Relaxed structures: In4GaAs2Bi3

Films of In4GaAs2Bi3 with (100) faces were cut to different thicknesses. Each has the bulk's composition, and bare surfaces. Indices refer to the conventional cell of the ordered crystal (I-4m2). The in-plane lattice was held at the bulk's, and all atoms relaxed.

The (100) surface of In4GaAs2Bi3 (I-4m2), 4.6 Å film, relaxed in PBE:
20
Lattice="4.5803 0 0 0 32.7223 0 0 0 15.2901" pbc="T T F"
Bi 0 7.93 5.816
Bi 0 21.166 5.922
Bi 0 27.481 5.997
As 0 14.545 6.622
As 0 1.295 6.696
In 2.29 19.78 7.072
In 2.29 6.729 7.186
In 2.29 26.341 7.405
Ga 2.29 0.303 7.464
In 2.29 13.498 7.596
In 0 29.86 7.694
Ga 0 16.665 7.826
In 0 9.98 7.885
In 0 23.09 8.104
In 0 3.419 8.218
As 2.29 17.656 8.594
As 2.29 30.907 8.668
Bi 2.29 11.12 9.293
Bi 2.29 4.805 9.368
Bi 2.29 24.291 9.474

The (100) surface of In4GaAs2Bi3 (I-4m2), 6.9 Å film, relaxed in PBE:
30
Lattice="4.5803 0 0 0 32.7223 0 0 0 17.5802" pbc="T T F"
Bi 0 8.307 6.086
Bi 0 21.069 6.085
Bi 0 28.155 6.091
As 0 1.196 6.405
As 0 15.206 6.493
In 2.29 6.708 6.945
In 2.29 26.571 6.918
In 2.29 13.837 6.965
In 2.29 19.5 6.968
Ga 2.29 0.108 7.08
In 0 2.417 8.79
Bi 2.29 4.402 8.79
In 0 9.531 8.79
Bi 2.29 11.482 8.79
Ga 0 16.213 8.79
As 2.29 17.55 8.79
In 0 22.284 8.79
Bi 2.29 24.285 8.79
In 0 29.447 8.79
As 2.29 31.007 8.79
Ga 2.29 0.108 10.501
In 2.29 6.708 10.635
In 2.29 13.837 10.615
In 2.29 19.5 10.612
In 2.29 26.571 10.662
As 0 15.206 11.087
As 0 1.196 11.175
Bi 0 8.307 11.494
Bi 0 21.069 11.495
Bi 0 28.155 11.49

The (100) surface of In4GaAs2Bi3 (I-4m2), 9.2 Å film, relaxed in PBE:
40
Lattice="4.5803 0 0 0 32.7223 0 0 0 19.8702" pbc="T T F"
Bi 0 8.183 5.815
Bi 0 20.892 6.079
Bi 0 28.202 6.111
As 0 1.178 6.416
As 0 15.262 6.572
In 2.29 6.714 6.858
In 2.29 13.923 7.091
In 2.29 26.706 7.117
Ga 2.29 0.188 7.227
In 2.29 19.503 7.229
In 0 9.67 8.363
In 0 22.591 8.49
In 0 2.748 8.589
Bi 2.29 11.496 8.729
In 0 29.63 8.702
Ga 0 16.269 8.839
Bi 2.29 4.585 8.852
As 2.29 17.567 9.033
Bi 2.29 24.416 8.955
As 2.29 31.139 8.974
As 0 1.205 10.837
Bi 0 8.055 10.915
As 0 14.778 10.897
Bi 0 20.946 11.018
Ga 2.29 32.63 11.031
Bi 0 27.857 11.141
In 2.29 13.269 11.168
In 2.29 19.109 11.281
In 2.29 6.23 11.381
In 2.29 26.031 11.507
In 0 3.142 12.641
Ga 0 16.549 12.643
In 0 10.345 12.753
In 0 30.284 12.779
In 0 23.075 13.012
As 2.29 31.623 13.299
As 2.29 17.539 13.455
Bi 2.29 4.531 13.792
Bi 2.29 11.841 13.759
Bi 2.29 24.544 14.055
